Relaxed structures: VCo3Ga2

Films of VCo3Ga2 were cut with (110) or (101) faces. Each has the bulk's composition, and bare surfaces. Indices refer to the conventional cell of the ordered crystal (P4/mmm). On the cubic axes of the simpler crystal in which V and Ga aren't told apart, (110) is of the type {110} and (101) is of the type {310}. The in-plane lattice was held at the bulk's, and all atoms relaxed.

The (110) surface of VCo3Ga2 (P4/mmm), 11.4 Å film, relaxed in r2SCAN:
36
Lattice="9.3955 0 0 0 3.8311 0 0 0 22.5327" pbc="T T F"
Ga 2.944 1.916 6.252
Ga 6.451 1.916 6.252
Co 4.698 0 6.444
V 0 1.916 6.53
Co 1.364 0 6.675
Co 8.031 0 6.675
Co 4.698 1.916 8.244
Ga 3.152 0 8.288
Ga 6.244 0 8.288
Co 1.504 1.916 8.453
Co 7.891 1.916 8.453
V 0 0 8.663
Ga 3.224 1.916 10.245
Ga 6.171 1.916 10.245
Co 1.738 0 10.326
Co 4.698 0 10.256
Co 7.657 0 10.326
V 0 1.916 10.489
V 0 0 12.044
Co 1.738 1.916 12.206
Co 7.657 1.916 12.206
Ga 3.224 0 12.288
Ga 6.171 0 12.288
Co 4.698 1.916 12.277
V 0 1.916 13.87
Co 1.504 0 14.08
Co 7.891 0 14.08
Ga 3.152 1.916 14.245
Ga 6.244 1.916 14.245
Co 4.698 0 14.289
Co 1.364 1.916 15.858
Co 8.031 1.916 15.858
V 0 0 16.003
Co 4.698 1.916 16.089
Ga 2.944 0 16.281
Ga 6.451 0 16.281

The (110) surface of VCo3Ga2 (P4/mmm), 11.4 Å film, relaxed in PBEsol:
36
Lattice="9.4171 0 0 0 3.8131 0 0 0 22.5327" pbc="T T F"
Ga 2.963 1.907 6.263
Ga 6.454 1.907 6.263
Co 4.709 0 6.473
V 0 1.907 6.574
Co 1.373 0 6.698
Co 8.044 0 6.698
Ga 3.158 0 8.304
Ga 6.259 0 8.304
Co 4.709 1.907 8.259
Co 1.506 1.907 8.463
Co 7.911 1.907 8.463
V 0 0 8.677
Co 1.728 0 10.332
Co 4.709 0 10.261
Co 7.689 0 10.332
Ga 3.229 1.907 10.251
Ga 6.188 1.907 10.251
V 0 1.907 10.482
V 0 0 12.051
Co 1.728 1.907 12.2
Co 7.689 1.907 12.2
Ga 3.229 0 12.282
Ga 6.188 0 12.282
Co 4.709 1.907 12.272
V 0 1.907 13.855
Co 1.506 0 14.07
Co 7.911 0 14.07
Ga 3.158 1.907 14.229
Ga 6.259 1.907 14.229
Co 4.709 0 14.274
Co 1.373 1.907 15.834
Co 8.044 1.907 15.834
V 0 0 15.958
Co 4.709 1.907 16.06
Ga 2.963 0 16.269
Ga 6.454 0 16.269

The (101) surface of VCo3Ga2 (P4/mmm), 10.4 Å film, relaxed in r2SCAN:
24
Lattice="9.7782 0 0 0 2.709 0 0 0 22.5172" pbc="T T F"
Ga 6.066 0 6.47
Co 0.783 1.355 6.67
Co 4.29 1.355 7.33
V 9.057 0 7.66
Ga 2.368 0 7.931
Co 7.108 1.355 8.211
Ga 5.241 0 9.06
Co 0.544 1.355 9.178
Co 3.36 1.355 9.857
V 8.27 0 10.083
Co 6.272 1.355 10.791
Ga 1.647 0 10.867
Ga 4.427 0 11.65
Co 9.58 1.355 11.727
V 7.583 0 12.434
Co 2.713 1.355 12.66
Co 5.53 1.355 13.339
Ga 0.832 0 13.457
Co 8.744 1.355 14.307
Ga 3.706 0 14.587
V 6.795 0 14.857
Co 1.783 1.355 15.187
Co 5.291 1.355 15.848
Ga 0.008 0 16.047

The (101) surface of VCo3Ga2 (P4/mmm), 10.4 Å film, relaxed in PBEsol:
24
Lattice="9.7955 0 0 0 2.6963 0 0 0 22.5172" pbc="T T F"
Ga 6.083 0 6.491
Co 0.769 1.348 6.677
Co 4.297 1.348 7.339
V 9.072 0 7.679
Ga 2.363 0 7.929
Co 7.124 1.348 8.236
Ga 5.247 0 9.075
Co 0.531 1.348 9.188
Co 3.35 1.348 9.849
V 8.289 0 10.081
Co 6.303 1.348 10.798
Ga 1.648 0 10.877
Ga 4.437 0 11.641
Co 9.578 1.348 11.719
V 7.591 0 12.436
Co 2.735 1.348 12.668
Co 5.554 1.348 13.329
Ga 0.838 0 13.442
Co 8.756 1.348 14.281
Ga 3.722 0 14.589
V 6.808 0 14.838
Co 1.788 1.348 15.178
Co 5.315 1.348 15.841
Ga 0.001 0 16.026
